Relaxed structures: HfS2

In HfS2, every S atom was replaced by O, Se or Te. Each began in the structure of HfS2, and the atoms and the lattice relaxed within its symmetry.

HfO2 (P-3m1), relaxed in PBE+D3(BJ):
{"group": "P-3m1", "cell": {"a": 3.24, "c": 4.663}, "sites": [["Hf", "1a", 0, 0, 0], ["O", "2d", "1/3", "2/3", 0.2084]]}

HfSe2 (P-3m1), held on the lattice of HfS2, relaxed in PBE+D3(BJ):
{"group": "P-3m1", "cell": {"a": 3.606, "c": 5.767}, "sites": [["Hf", "1a", 0, 0, 0], ["Se", "2d", "1/3", "2/3", 0.2791]]}
